Crystal record: CoNiAlAs (Pmc21)

The starting structure is that of NiGe (Pnma), with half of the Ni replaced by Co and Ge replaced by equal parts of Al and As in one ordered arrangement.

The geometry is from LDA (VASP, 450 eV cutoff) under symmetry constraints. Values from the machine-learned potential MACE-MPA-0 follow a separate relaxation.

Computing times, on virtual CPUs of a shared server
Method | k-points | One run
LDA (VASP) | 10×6×7 | 2.3 min on 2 CPUs
MACE-MPA-0 | n/a | under 1 s on 1 CPU
One run is the wall time to compute the 8-atom cell from scratch, at fixed geometry with those k-points, plus any analysis of its bands, orbitals and charges, which differs between methods.

The density of states is a broadened average over interpolated bands, and can be 20% or more from the value at the Fermi level itself. The properties listed below are for a state with no moment on Co or Ni.

The crystal is orthorhombic, Pmc21 (No. 26), with a = 3.386 Å, b = 5.699 Å, c = 5.185 Å. Its sites are Al 2b (1/2, 0.161, 0.814); Co 2b (1/2, 0.446, 0.491); Ni 2a (0, 0.064, 0.509); As 2a (0, 0.334, 0.186).

Property | LDA | MACE-MPA-0
Formation energy (eV/atom) | −0.450 | −0.345
Volume per atom (Å³) | 12.51 | 13.34
Bulk modulus (GPa) | n/a | 142
Density of states at E_F (states/eV per atom) | 0.32 | n/a
Highest phonon at Γ (cm⁻¹) | 383 | 334

It has no band gap in LDA, and the states at the Fermi level are mainly Co d and Ni d.

At 0 K, LDA finds no imaginary vibration at the zone centre.